Tetragonal MgCdHgSe3 from first principles

MgCdHgSe3 was derived from MgCdHgTe3 (P-4m2; itself made from CdTe by substitution) by replacing Te by Se.

How was it computed?
Structure relaxed by r2SCAN in our DFT code. Also run on that structure: the hybrid HSE06 (VASP).

Computing times, on virtual CPUs of a shared AMD EPYC server
Method | k-points | One run
r2SCAN (our DFT code) | 6×6×2 | 2.3 min on 1 CPU
GLLB-SC (GPAW) | 6×6×2 | not given
TASK (GPAW) | 6×6×2 | not given
HSE06 (VASP) | 4×4×1 | not given
DD-r2SCANH (our DFT code) | 4×4×1 | 76 s on 2 CPUs
One run is the wall time to compute the 12-atom cell from scratch, at fixed geometry with those k-points, plus any analysis of its bands, orbitals and charges, which differs between methods. One run of DD-r2SCANH (our DFT code) leaves out the run for its permittivity.

Spin-orbit coupling is left out of the properties listed below, though the crystal holds Hg. For the thermal conductivity, force constants were fitted to randomly displaced supercells, with k-meshes of their own, for the phonons' Boltzmann equation with three-phonon, four-phonon and isotope scattering. The crystal is perfect, ordered and at its 0 K volume, and conduction and scattering by electrons are left out. With r2SCAN or PBEsol, half of about 90 measured crystals came within a fifth and nine in ten within a factor of 2, not counting the softest and most anharmonic, for which no value is given. Heat that tunnels between modes is added, by Wigner's formula. A random alloy can conduct several times less than an ordered one, and tens of times less if its masses differ widely. A learned potential lacks long-range dipole forces, and is typically 10 to 25% from DFT.

Where are the atoms?
The crystal is tetragonal (P-4m2). Its primitive cell in extended XYZ format, in Å:
12
Lattice="4.3202 0 0 0 4.3202 0 0 0 18.1208" pbc="T T T"
Mg 2.16 2.16 15.137
Mg 2.16 2.16 2.984
Cd 0 0 12.172
Cd 0 0 5.949
Se 0 2.16 16.542
Se 2.16 0 1.579
Se 0 2.16 4.399
Se 2.16 0 7.487
Se 0 2.16 10.634
Se 2.16 0 13.722
Hg 0 0 0
Hg 2.16 2.16 9.06

What does the calculation predict?
Band gap (eV): r2SCAN gives 0.94, HSE06 gives 1.40
Formation energy (eV/atom): r2SCAN gives −0.821
Volume per atom (Å³): r2SCAN gives 28.18
Mean lattice thermal conductivity at 300 K (W/(m K)): r2SCAN gives 1.27

In r2SCAN the gap is direct; the valence edge is mainly Se p. LDA in the program VASP disagrees on the band gap, giving 0.43 eV. Local-orbital optB88-vdW in the program CP2K disagrees on the band gap, giving 0.47 eV.

What is known of its stability?
At 0 K, r2SCAN finds no imaginary vibration at the zone centre.